Relaxed structures: PtCoGeSi

Films of PtCoGeSi with (110) faces were cut to different thicknesses. Each has the bulk's composition, and bare surfaces. Indices refer to the conventional cell of the ordered crystal (P4mm). The in-plane lattice was held at the bulk's, and all atoms relaxed.

The (110) surface of PtCoGeSi (P4mm), 4.6 Å film, relaxed in PBEsol (GPAW):
8
Lattice="4.9846 0 0 0 4.649 0 0 0 15.3249" pbc="T T F"
Pt 3.324 0 6.374
Si 0.834 0 6.513
Ge 4.202 2.325 6.471
Co 1.61 2.325 6.74
Co 1.61 0 8.585
Si 0.834 2.325 8.812
Ge 4.202 0 8.853
Pt 3.324 2.325 8.951

The (110) surface of PtCoGeSi (P4mm), 7.0 Å film, relaxed in PBEsol (GPAW):
12
Lattice="4.9846 0 0 0 4.649 0 0 0 17.6497" pbc="T T F"
Pt 3.317 0 6.393
Ge 4.231 2.325 6.362
Si 0.872 0 6.601
Co 1.613 2.325 6.78
Co 1.58 0 8.825
Ge 4.167 0 8.825
Si 0.772 2.325 8.825
Pt 3.319 2.325 8.825
Co 1.613 2.325 10.87
Si 0.872 0 11.049
Pt 3.317 0 11.256
Ge 4.231 2.325 11.288

The (110) surface of PtCoGeSi (P4mm), 9.3 Å film, relaxed in PBEsol (GPAW):
16
Lattice="4.9846 0 0 0 4.649 0 0 0 19.9746" pbc="T T F"
Pt 3.322 0 6.32
Ge 4.209 2.325 6.442
Si 0.895 0 6.551
Co 1.623 2.325 6.809
Ge 4.203 0 8.671
Co 1.57 0 8.786
Si 0.817 2.325 8.91
Pt 3.301 2.325 8.942
Pt 3.301 0 11.032
Si 0.817 0 11.064
Co 1.57 2.325 11.189
Ge 4.203 2.325 11.303
Co 1.623 0 13.166
Si 0.895 2.325 13.423
Ge 4.209 0 13.532
Pt 3.322 2.325 13.655
